Relaxed structures: MnO2

The crystal structure of MnO2 was changed from Fd-3m to anatase, rutile or fluorite. The composition was held, and the atoms and the lattice relaxed within each structure's symmetry.

MnO2 (Fd-3m), spin-polarized, relaxed in LDA (VASP):
{"group": "Fd-3m", "origin": 2, "cell": {"a": 7.934}, "sites": [["Mn", "16d", 0, 0, 0.5], ["O", "32e", 0.0132, 0.0132, 0.7368]]}

MnO2 (I41/amd), spin-polarized, not the ground state, relaxed in PBE (Quantum ESPRESSO):
{"group": "I4_1/amd", "origin": 2, "cell": {"a": 3.747, "c": 9.042}, "sites": [["Mn", "4a", 0, 0.25, 0.875], ["O", "8e", 0, 0.25, 0.0842]]}

MnO2 (I41/amd), spin-polarized, not the ground state, relaxed in LDA (VASP):
{"group": "I4_1/amd", "origin": 2, "cell": {"a": 3.672, "c": 8.809}, "sites": [["Mn", "4a", 0, 0.25, 0.875], ["O", "8e", 0, 0.25, 0.0864]]}

MnO2 (I41/amd), spin-polarized, not the ground state, relaxed in PBEsol (SIESTA):
{"group": "I4_1/amd", "origin": 2, "cell": {"a": 3.709, "c": 8.902}, "sites": [["Mn", "4a", 0, 0.25, 0.875], ["O", "8e", 0, 0.25, 0.0856]]}

MnO2 (P42/mnm), spin-polarized, not the ground state, relaxed in LDA (VASP) (doubtful):
{"group": "P4_2/mnm", "cell": {"a": 4.339, "c": 2.772}, "sites": [["Mn", "2a", 0, 0, 0], ["O", "4f", 0.1986, 0.8014, 0.5]]}

MnO2 (Fm-3m), spin-polarized, unstable to distortion according to a learned potential, relaxed in PBE (Quantum ESPRESSO):
{"group": "Fm-3m", "cell": {"a": 4.779}, "sites": [["Mn", "4a", 0, 0, 0], ["O", "8c", 0.25, 0.25, 0.25]]}

MnO2 (Fm-3m), spin-polarized, unstable to distortion according to a learned potential, relaxed in LDA (VASP) (doubtful):
{"group": "Fm-3m", "cell": {"a": 4.537}, "sites": [["Mn", "4a", 0, 0, 0], ["O", "8c", 0.25, 0.25, 0.25]]}

MnO2 (Fm-3m), spin-polarized, unstable to distortion according to a learned potential, relaxed in PBEsol (SIESTA):
{"group": "Fm-3m", "cell": {"a": 4.721}, "sites": [["Mn", "4a", 0, 0, 0], ["O", "8c", 0.25, 0.25, 0.25]]}
